Relaxed structures: In5AlP2As4

In In5AlP2As4, one In atom in 15 (site 1 of 5) was replaced by Ga, Cd or Sn. All runs used one cell of 36 atoms, in which the atoms and the lattice relaxed.

In5AlP2As4 (P1), relaxed in r2SCAN:
36
Lattice="-1.9411 4.2145 8.2084 -7.2571 2.109 -8.2041 -9.1983 -6.3236 0.0062" pbc="T T T"
As -10.598 0 -6.824
In -6.354 2.109 -5.764
As -14.044 -2.107 -5.447
In -9.654 0 -4.346
P -8.213 -2.107 -3.972
P -8.212 2.108 -3.972
In -13.053 -2.108 -3.033
In -3.855 0 -3.038
P -11.634 -4.215 -2.723
P -11.634 0 -2.724
Al -7.27 -2.107 -1.77
Al -16.468 0.001 -1.765
Al -7.27 2.108 -1.77
As -15.154 -2.107 -1.431
As -5.956 0.001 -1.436
In -10.606 -4.216 -0.398
In -10.606 0 -0.399
In -10.606 4.216 -0.399
As -9.08 -2.108 -0.084
As -18.278 0 -0.079
As -9.08 2.108 -0.085
In -14.064 -2.109 0.983
In -4.866 -0.001 0.978
In -14.064 2.107 0.983
As -12.539 -0.001 1.385
As -3.341 2.107 1.38
In -8.295 -2.108 2.446
In -8.295 2.107 2.445
As -6.787 0 2.756
As -6.787 4.215 2.756
In -11.595 -0.001 3.863
In -2.397 2.107 3.858
P -10.154 -2.108 4.238
In -5.796 -0.001 5.171
P -4.377 2.107 5.48
As -7.897 0 6.773

In5AlP2As4 (P1), relaxed in PBEsol:
36
Lattice="-1.9333 4.1991 8.1771 -7.2311 2.1018 -8.1738 -9.1645 -6.3011 0.0056" pbc="T T T"
As -10.56 0 -6.798
In -6.335 2.101 -5.739
As -13.995 -2.1 -5.427
In -9.62 0 -4.329
P -8.188 -2.1 -3.961
P -8.188 2.101 -3.962
In -13 -2.1 -3.022
In -3.836 0 -3.027
P -11.59 -4.2 -2.714
P -11.59 0 -2.715
Al -7.24 -2.1 -1.767
Al -16.405 0.001 -1.763
Al -7.24 2.101 -1.768
As -15.093 -2.099 -1.427
As -5.929 0.001 -1.432
In -10.568 -4.2 -0.399
In -10.568 0 -0.399
In -10.568 4.201 -0.4
As -9.047 -2.1 -0.081
As -18.212 0 -0.077
As -9.047 2.101 -0.082
In -14.013 -2.101 0.979
In -4.848 -0.001 0.974
In -14.013 2.099 0.978
As -12.494 -0.001 1.38
As -3.329 2.099 1.375
In -8.269 -2.101 2.439
In -8.268 2.099 2.439
As -6.763 -0.001 2.746
As -6.763 4.2 2.746
In -11.553 -0.001 3.849
In -2.389 2.099 3.844
P -10.122 -2.101 4.216
In -5.769 -0.001 5.151
P -4.359 2.099 5.458
As -7.862 -0.001 6.746

In5AlP2As4 (P1), relaxed in r2SCAN+D3(BJ)-ATM:
36
Lattice="-1.934 4.1986 8.1778 -7.2293 2.1011 -8.1733 -9.1634 -6.2998 0.0065" pbc="T T T"
As -10.557 0 -6.797
In -6.332 2.101 -5.742
As -13.991 -2.099 -5.427
In -9.618 0 -4.329
P -8.182 -2.099 -3.956
P -8.182 2.101 -3.957
In -13.004 -2.1 -3.021
In -3.84 0 -3.026
P -11.59 -4.199 -2.712
P -11.59 0 -2.713
Al -7.24 -2.099 -1.763
Al -16.404 0.001 -1.758
Al -7.24 2.101 -1.764
As -15.097 -2.099 -1.425
As -5.934 0.001 -1.431
In -10.565 -4.2 -0.396
In -10.565 0 -0.396
In -10.565 4.2 -0.397
As -9.044 -2.099 -0.083
As -18.207 0 -0.078
As -9.044 2.1 -0.084
In -14.011 -2.101 0.979
In -4.848 -0.001 0.973
In -14.011 2.099 0.979
As -12.491 -0.001 1.381
As -3.328 2.099 1.375
In -8.266 -2.1 2.437
In -8.266 2.099 2.436
As -6.762 0 2.746
As -6.762 4.199 2.745
In -11.552 -0.001 3.849
In -2.389 2.099 3.844
P -10.116 -2.101 4.222
In -5.774 -0.001 5.152
P -4.361 2.099 5.46
As -7.868 -0.001 6.747

In5AlP2As4 (P1), relaxed in HSE06:
36
Lattice="-1.9416 4.2147 8.2078 -7.2488 2.1113 -8.2022 -9.1901 -6.3257 0.0096" pbc="T T T"
As -10.589 0.002 -6.819
In -6.346 2.11 -5.762
As -14.032 -2.107 -5.442
In -9.643 0.002 -4.342
P -8.205 -2.107 -3.973
P -8.205 2.11 -3.974
In -13.037 -2.108 -3.029
In -3.847 0.001 -3.038
P -11.621 -4.216 -2.72
P -11.621 0.001 -2.721
Al -7.264 -2.107 -1.77
Al -16.454 0.002 -1.763
Al -7.264 2.11 -1.771
As -15.136 -2.107 -1.426
As -5.945 0.001 -1.434
In -10.599 -4.217 -0.395
In -10.599 0.001 -0.397
In -10.599 4.218 -0.398
As -9.076 -2.108 -0.08
As -18.266 0.001 -0.073
As -9.076 2.109 -0.081
In -14.053 -2.109 0.99
In -4.863 -0.001 0.981
In -14.053 2.108 0.988
As -12.53 -0.001 1.39
As -3.34 2.108 1.381
In -8.288 -2.11 2.448
In -8.288 2.108 2.447
As -6.783 -0.001 2.759
As -6.783 4.216 2.758
In -11.585 -0.001 3.867
In -2.395 2.108 3.859
P -10.147 -2.11 4.236
In -5.789 -0.002 5.171
P -4.372 2.107 5.48
As -7.887 -0.001 6.775

Ga substituting for In (site 1 of 5) in In5AlP2As4 (P1), 1 in 15, relaxed in r2SCAN:
36
Lattice="-1.9327 4.1978 8.1725 -7.225 2.1012 -8.1684 -9.1578 -6.2991 0.0065" pbc="T T T"
As -10.544 -0.001 -6.802
In -6.337 2.112 -5.775
As -13.966 -2.111 -5.393
In -9.613 0.001 -4.326
P -8.176 -2.1 -3.953
P -8.17 2.098 -3.963
In -12.986 -2.11 -2.972
In -3.836 0.017 -3.002
P -11.581 0.002 -2.696
P -11.542 -4.2 -2.57
Al -7.243 2.101 -1.761
Al -7.268 -2.119 -1.749
Al -16.424 0.021 -1.749
As -15.113 -2.086 -1.406
As -5.953 -0.012 -1.423
Ga -10.561 -4.2 -0.408
In -10.557 -0.022 -0.37
In -10.561 4.223 -0.426
As -9.123 -2.214 -0.099
As -9.046 2.106 -0.079
In -13.969 -2.119 0.974
In -4.808 0.018 0.956
In -14.003 2.098 0.986
As -3.216 2.099 1.272
As -12.486 0.001 1.413
In -8.261 -2.122 2.411
In -8.246 2.109 2.442
As -6.75 -0.007 2.713
As -6.737 4.216 2.741
In -2.371 2.099 3.792
In -11.557 -0.002 3.892
P -10.104 -2.098 4.212
In -5.778 -0.007 5.133
P -4.355 2.098 5.412
As -7.862 -0.001 6.746
As -11.06 -1.993 8.062

Ga substituting for In (site 1 of 5) in In5AlP2As4 (P1), 1 in 15, relaxed in PBEsol:
36
Lattice="-1.9256 4.183 8.142 -7.2008 2.0942 -8.1386 -9.1267 -6.2776 0.0063" pbc="T T T"
As -10.509 -0.001 -6.777
In -6.319 2.104 -5.752
As -13.92 -2.104 -5.372
In -9.581 0.001 -4.31
P -8.147 2.091 -3.954
P -8.154 -2.093 -3.943
In -12.936 -2.103 -2.961
In -3.818 0.017 -2.991
P -11.539 0.003 -2.686
P -11.503 -4.186 -2.563
Al -7.215 2.094 -1.759
Al -7.242 -2.111 -1.745
Al -16.367 0.021 -1.746
As -15.056 -2.079 -1.403
As -5.928 -0.012 -1.42
Ga -10.528 -4.186 -0.407
In -10.519 -0.021 -0.369
In -10.525 4.207 -0.427
As -9.093 -2.206 -0.095
As -9.013 2.1 -0.075
In -13.922 -2.113 0.97
In -4.792 0.018 0.952
In -13.957 2.091 0.981
As -3.208 2.091 1.27
As -12.444 0.001 1.407
In -8.236 -2.115 2.405
In -8.221 2.101 2.438
As -6.728 -0.008 2.703
As -6.714 4.202 2.732
In -2.364 2.092 3.78
In -11.519 -0.002 3.877
P -10.074 -2.09 4.192
In -5.753 -0.008 5.113
P -4.339 2.09 5.391
As -7.829 -0.001 6.719
As -11.023 -1.987 8.034

Ga substituting for In (site 1 of 5) in In5AlP2As4 (P1), 1 in 15, relaxed in r2SCAN+D3(BJ)-ATM:
36
Lattice="-1.9255 4.1819 8.142 -7.1974 2.0934 -8.1377 -9.1231 -6.2754 0.0068" pbc="T T T"
As -10.503 -0.001 -6.777
In -6.315 2.103 -5.755
As -13.913 -2.103 -5.372
In -9.577 0.001 -4.31
P -8.146 -2.092 -3.937
P -8.139 2.09 -3.948
In -12.937 -2.103 -2.959
In -3.821 0.017 -2.99
P -11.537 0.002 -2.685
P -11.499 -4.184 -2.559
Al -7.213 2.093 -1.754
Al -7.239 -2.111 -1.741
Al -16.36 0.021 -1.742
As -15.056 -2.078 -1.401
As -5.931 -0.012 -1.418
Ga -10.521 -4.184 -0.406
In -10.515 -0.022 -0.367
In -10.52 4.207 -0.425
As -9.088 -2.206 -0.098
As -9.01 2.099 -0.079
In -13.916 -2.112 0.97
In -4.79 0.019 0.952
In -13.951 2.091 0.982
As -3.203 2.091 1.267
As -12.438 0.001 1.409
In -8.231 -2.114 2.402
In -8.217 2.101 2.434
As -6.725 -0.007 2.702
As -6.711 4.201 2.731
In -2.363 2.091 3.778
In -11.515 -0.002 3.878
P -10.066 -2.09 4.197
In -5.757 -0.007 5.114
P -4.339 2.09 5.391
As -7.832 -0.001 6.721
As -11.017 -1.985 8.031

Ga substituting for In (site 1 of 5) in In5AlP2As4 (P1), 1 in 15, relaxed in HSE06:
36
Lattice="-1.9336 4.1987 8.173 -7.218 2.1037 -8.1675 -9.1513 -6.302 0.0099" pbc="T T T"
As -10.537 0 -6.799
In -6.33 2.113 -5.772
As -13.957 -2.11 -5.39
In -9.604 0.002 -4.323
P -8.17 -2.1 -3.955
P -8.165 2.101 -3.965
In -12.972 -2.11 -2.971
In -3.828 0.016 -3.002
P -11.57 0.003 -2.695
P -11.533 -4.201 -2.574
Al -7.238 2.103 -1.762
Al -7.263 -2.119 -1.749
Al -16.412 0.021 -1.748
As -15.096 -2.087 -1.403
As -5.943 -0.01 -1.422
Ga -10.557 -4.202 -0.405
In -10.552 -0.021 -0.37
In -10.556 4.224 -0.422
As -9.118 -2.21 -0.094
As -9.043 2.107 -0.076
In -13.963 -2.119 0.981
In -4.808 0.017 0.96
In -13.995 2.1 0.991
As -3.222 2.1 1.278
As -12.479 0 1.416
In -8.255 -2.122 2.415
In -8.241 2.108 2.444
As -6.747 -0.008 2.718
As -6.735 4.217 2.744
In -2.37 2.1 3.797
In -11.547 -0.002 3.894
P -10.099 -2.099 4.212
In -5.771 -0.007 5.135
P -4.351 2.098 5.416
As -7.854 -0.002 6.748
As -11.054 -1.999 8.069

Cd substituting for In (site 1 of 5) in In5AlP2As4 (P1), 1 in 15, relaxed in r2SCAN:
36
Lattice="-1.9388 4.1983 8.2122 -7.2793 2.1025 -8.216 -9.2146 -6.2956 -0.0022" pbc="T T T"
As -10.625 0.011 -6.83
In -6.386 2.102 -5.796
As -14.083 -2.088 -5.469
In -9.672 0.006 -4.354
P -8.232 -2.1 -3.977
P -8.231 2.11 -3.983
In -13.069 -2.118 -3.061
In -3.852 0.019 -3.05
P -11.656 -4.195 -2.749
P -11.659 -0.002 -2.741
Al -7.283 -2.088 -1.769
Al -16.501 -0.01 -1.772
Al -7.28 2.104 -1.782
As -15.163 -2.101 -1.445
As -5.951 0.01 -1.435
Cd -10.654 -4.199 -0.429
In -10.626 -0.02 -0.417
In -10.621 4.229 -0.394
As -9.09 -2.106 -0.097
As -18.302 0.025 -0.097
As -9.102 2.101 -0.095
In -14.095 -2.12 0.981
In -4.876 0.028 0.988
In -14.097 2.1 0.97
As -12.557 -0.005 1.368
As -3.329 2.105 1.387
In -8.332 -2.096 2.417
In -8.323 2.095 2.436
As -6.799 -0.001 2.766
As -6.809 4.196 2.756
In -11.628 -0.005 3.859
In -2.421 2.101 3.855
P -10.167 -2.101 4.235
In -5.797 0.003 5.181
P -4.383 2.107 5.502
As -7.904 0 6.773

Cd substituting for In (site 1 of 5) in In5AlP2As4 (P1), 1 in 15, relaxed in PBEsol:
36
Lattice="-1.9265 4.1766 8.177 -7.2508 2.0956 -8.187 -9.1801 -6.2763 -0.0011" pbc="T T T"
As -10.585 0.009 -6.806
In -6.364 2.092 -5.774
As -14.03 -2.085 -5.448
In -9.634 0.003 -4.34
P -8.206 -2.095 -3.965
P -8.203 2.099 -3.975
In -13.011 -2.114 -3.053
In -3.831 0.019 -3.039
P -11.607 -4.184 -2.731
P -11.611 -0.007 -2.732
Al -7.255 -2.079 -1.764
Al -16.435 -0.016 -1.772
Al -7.247 2.095 -1.782
As -15.097 -2.098 -1.442
As -5.921 0.009 -1.431
Cd -10.613 -4.185 -0.434
In -10.581 -0.025 -0.418
In -10.575 4.21 -0.398
As -9.063 -2.115 -0.096
As -9.065 2.088 -0.094
In -14.036 -2.122 0.975
In -4.855 0.028 0.984
In -14.039 2.084 0.96
As -12.506 -0.014 1.361
As -3.303 2.092 1.371
In -8.304 -2.093 2.407
In -8.291 2.081 2.426
As -6.778 4.174 2.742
As -6.771 -0.008 2.756
In -11.581 -0.013 3.841
In -2.41 2.09 3.837
P -10.132 -2.101 4.212
In -5.766 -0.002 5.16
P -4.36 2.093 5.479
As -7.866 -0.007 6.743
As -10.986 -2.07 8.088

Cd substituting for In (site 1 of 5) in In5AlP2As4 (P1), 1 in 15, relaxed in r2SCAN+D3(BJ)-ATM:
36
Lattice="-1.9323 4.1836 8.1821 -7.2516 2.0943 -8.1847 -9.1784 -6.2698 -0.0028" pbc="T T T"
As -10.583 0.012 -6.804
In -6.365 2.094 -5.773
As -14.029 -2.077 -5.449
In -9.635 0.006 -4.338
P -8.201 -2.092 -3.962
P -8.2 2.103 -3.967
In -13.018 -2.108 -3.049
In -3.838 0.018 -3.038
P -11.611 -4.177 -2.738
P -11.615 -0.001 -2.73
Al -7.254 -2.08 -1.763
Al -16.436 -0.008 -1.765
Al -7.251 2.097 -1.775
As -15.104 -2.091 -1.44
As -5.929 0.011 -1.43
Cd -10.612 -4.182 -0.428
In -10.585 -0.019 -0.415
In -10.58 4.215 -0.391
As -9.054 -2.098 -0.097
As -18.23 0.029 -0.097
As -9.066 2.094 -0.095
In -14.041 -2.11 0.977
In -4.856 0.029 0.983
In -14.043 2.094 0.966
As -12.508 -0.002 1.364
As -3.315 2.099 1.382
In -8.303 -2.086 2.408
In -8.294 2.088 2.427
As -6.784 4.182 2.746
As -6.773 0.001 2.755
In -11.584 -0.003 3.845
In -2.412 2.094 3.842
P -10.128 -2.09 4.22
In -5.775 0.004 5.162
P -4.367 2.1 5.483
As -7.874 0.003 6.747

Cd substituting for In (site 1 of 5) in In5AlP2As4 (P1), 1 in 15, relaxed in HSE06:
36
Lattice="-1.949 4.2081 8.2096 -7.2519 2.1126 -8.2005 -9.1923 -6.308 0.0134" pbc="T T T"
As -10.593 0.016 -6.812
In -6.367 2.109 -5.78
As -14.046 -2.09 -5.447
In -9.644 0.009 -4.337
P -8.207 -2.1 -3.967
P -8.213 2.121 -3.975
In -13.031 -2.115 -3.036
In -3.838 0.019 -3.042
P -11.625 -4.2 -2.738
P -11.626 0.004 -2.72
Al -7.266 -2.088 -1.756
Al -7.264 2.115 -1.774
Al -16.466 -0.002 -1.746
As -15.124 -2.096 -1.423
As -5.934 0.016 -1.427
Cd -10.63 -4.205 -0.405
In -10.595 -0.014 -0.395
In -10.598 4.239 -0.378
As -9.073 -2.109 -0.081
As -18.27 0.029 -0.071
As -9.083 2.111 -0.078
In -14.065 -2.117 1.007
In -4.867 0.027 0.997
In -14.066 2.11 0.994
As -12.532 0.001 1.384
As -3.336 2.112 1.391
In -8.315 -2.1 2.434
In -8.304 2.1 2.451
As -6.788 -0.002 2.776
As -6.802 4.212 2.761
In -11.605 0 3.873
In -2.424 2.108 3.857
P -10.154 -2.102 4.242
In -5.789 0.002 5.189
P -4.382 2.113 5.504
As -7.894 0.004 6.782

Sn substituting for In (site 1 of 5) in In5AlP2As4 (P1), 1 in 15, relaxed in r2SCAN:
36
Lattice="-1.9326 4.2233 8.2495 -7.2699 2.0765 -8.2367 -9.2528 -6.3729 0.0023" pbc="T T T"
As -10.63 -0.061 -6.843
In -6.365 2.096 -5.761
As -14.081 -2.184 -5.462
In -9.686 -0.035 -4.358
P -8.241 -2.145 -3.993
P -8.233 2.072 -3.979
In -3.884 -0.031 -3.055
In -13.11 -2.147 -3.031
P -11.681 -4.284 -2.734
P -11.668 -0.052 -2.732
Al -7.287 -2.151 -1.803
Al -16.511 -0.052 -1.784
Al -7.293 2.082 -1.777
As -15.225 -2.178 -1.436
As -5.985 -0.033 -1.445
Sn -10.653 -4.25 -0.398
In -10.655 -0.017 -0.401
In -10.652 4.177 -0.403
As -9.094 -2.133 -0.082
As -18.331 -0.089 -0.075
As -9.101 2.08 -0.085
In -14.124 -2.148 0.977
In -4.894 -0.043 0.968
In -14.097 2.057 0.991
As -12.577 -0.059 1.401
As -3.357 2.082 1.399
In -8.318 -2.143 2.484
In -8.316 2.088 2.453
As -6.806 -0.025 2.763
As -6.793 4.197 2.762
In -11.614 -0.028 3.879
In -2.386 2.114 3.898
P -10.195 -2.148 4.262
In -5.818 -0.018 5.186
P -4.386 2.09 5.499
As -7.916 -0.033 6.806

Sn substituting for In (site 1 of 5) in In5AlP2As4 (P1), 1 in 15, relaxed in PBEsol:
36
Lattice="-1.9235 4.2073 8.2187 -7.243 2.066 -8.2063 -9.2213 -6.3528 0.0016" pbc="T T T"
As -10.591 -0.067 -6.818
In -6.344 2.086 -5.736
As -14.029 -2.184 -5.44
In -9.652 -0.038 -4.341
P -8.218 -2.14 -3.984
P -8.207 2.059 -3.97
In -13.059 -2.14 -3.016
In -3.865 -0.031 -3.04
P -11.641 -4.271 -2.722
P -11.624 -0.054 -2.721
Al -7.261 -2.149 -1.801
Al -16.449 -0.055 -1.783
Al -7.265 2.072 -1.775
As -15.168 -2.176 -1.432
As -5.961 -0.037 -1.442
Sn -10.614 -4.241 -0.395
In -10.619 -0.018 -0.398
In -10.614 4.157 -0.407
As -9.064 -2.128 -0.077
As -18.263 -0.1 -0.072
As -9.066 2.07 -0.079
In -14.073 -2.143 0.97
In -4.874 -0.046 0.96
In -14.046 2.046 0.986
As -12.533 -0.062 1.401
As -3.346 2.073 1.393
In -8.288 2.079 2.45
In -8.29 -2.14 2.478
As -6.781 -0.028 2.75
As -6.764 4.178 2.755
In -11.574 -0.031 3.869
In -2.374 2.106 3.881
P -10.164 -2.143 4.239
In -5.792 -0.019 5.163
P -4.367 2.081 5.472
As -7.88 -0.036 6.778

Sn substituting for In (site 1 of 5) in In5AlP2As4 (P1), 1 in 15, relaxed in r2SCAN+D3(BJ)-ATM:
36
Lattice="-1.9254 4.2066 8.2194 -7.2408 2.0679 -8.206 -9.2171 -6.3484 0.0029" pbc="T T T"
As -10.587 -0.062 -6.817
In -6.343 2.088 -5.74
As -14.026 -2.177 -5.442
In -9.648 -0.035 -4.341
P -8.209 -2.137 -3.977
P -8.201 2.063 -3.964
In -13.059 -2.14 -3.019
In -3.869 -0.03 -3.044
P -11.636 -4.268 -2.724
P -11.623 -0.053 -2.721
Al -7.256 -2.143 -1.796
Al -16.445 -0.053 -1.776
Al -7.262 2.073 -1.771
As -15.166 -2.171 -1.43
As -5.961 -0.033 -1.44
Sn -10.61 -4.233 -0.395
In -10.612 -0.018 -0.398
In -10.61 4.161 -0.4
As -9.056 -2.124 -0.081
As -18.258 -0.089 -0.074
As -9.063 2.072 -0.084
In -14.069 -2.142 0.973
In -4.875 -0.043 0.965
In -14.042 2.047 0.987
As -12.527 -0.06 1.398
As -3.343 2.072 1.396
In -8.286 2.079 2.445
In -8.288 -2.135 2.476
As -6.78 -0.025 2.753
As -6.766 4.18 2.752
In -11.569 -0.028 3.866
In -2.378 2.106 3.885
P -10.157 -2.14 4.248
In -5.796 -0.018 5.167
P -4.37 2.082 5.48
As -7.886 -0.033 6.781

Sn substituting for In (site 1 of 5) in In5AlP2As4 (P1), 1 in 15, relaxed in HSE06:
36
Lattice="-1.9453 4.2282 8.2542 -7.2642 2.1033 -8.2414 -9.222 -6.3496 0.0081" pbc="T T T"
As -10.616 -0.021 -6.846
In -6.36 2.114 -5.76
As -14.056 -2.135 -5.462
In -9.672 -0.012 -4.359
P -8.226 -2.121 -3.998
P -8.23 2.099 -3.983
In -3.871 -0.019 -3.052
In -13.083 -2.109 -3.031
P -11.649 -4.242 -2.728
P -11.65 -0.011 -2.733
Al -7.276 -2.134 -1.804
Al -16.491 -0.004 -1.782
Al -7.291 2.104 -1.778
As -15.192 -2.13 -1.431
As -5.974 -0.013 -1.443
Sn -10.628 -4.229 -0.393
In -10.645 0.008 -0.401
In -10.65 4.206 -0.401
As -9.086 -2.11 -0.078
As -18.311 -0.028 -0.064
As -9.098 2.11 -0.079
In -14.101 -2.109 0.984
In -4.887 -0.03 0.972
In -14.089 2.097 0.995
As -12.563 -0.015 1.406
As -3.357 2.102 1.399
In -8.302 -2.124 2.489
In -8.31 2.113 2.459
As -6.798 -0.001 2.767
As -6.794 4.225 2.771
In -11.6 -0.004 3.886
In -2.389 2.113 3.902
P -10.179 -2.121 4.267
In -5.807 -0.004 5.189
P -4.384 2.108 5.505
As -7.904 -0.009 6.811
